Relaxed structures: Ti2CN

One point defect at a time was put into Ti2CN: C-on-N antisite; O interstitial. The perfect cell has 28 atoms. Its lattice was held, and the atoms relaxed.

A neutral C-on-N antisite in Ti2CN (R-3m), 28-atom cell, relaxed in PBE (VASP):
{"group": "R-3", "cell": {"a": 8.021, "c": 14.892}, "sites": [["C", "3a", 0, 0, 0], ["C", "3b", 0, 0, 0.5], ["C", "18f", 0.0483, 0.2384, 0.1667], ["N", "18f", 0.0469, 0.2371, 0.6668], ["Ti", "6c", 0, 0, 0.2491], ["Ti", "18f", 0.048, 0.2382, 0.4175], ["Ti", "18f", 0.0483, 0.2383, 0.9166]]}

A neutral O interstitial in Ti2CN (R-3m), 28-atom cell, relaxed in PBE (VASP):
{"group": "R3", "cell": {"a": 8.021, "c": 14.892}, "sites": [["C", "3a", 0, 0, 0.7919], ["C", "9b", 0.0455, 0.236, 0.4442], ["C", "9b", 0.1436, 0.7152, 0.7768], ["N", "3a", 0, 0, 0.2767], ["N", "9b", 0.0491, 0.2391, 0.9445], ["N", "9b", 0.1339, 0.72, 0.2732], ["O", "3a", 0, 0, 0.701], ["Ti", "3a", 0, 0, 0.0279], ["Ti", "3a", 0, 0, 0.5247], ["Ti", "9b", 0.0498, 0.2614, 0.6938], ["Ti", "9b", 0.0502, 0.2368, 0.1918], ["Ti", "9b", 0.1352, 0.7118, 0.5296], ["Ti", "9b", 0.1392, 0.7082, 0.027]]}
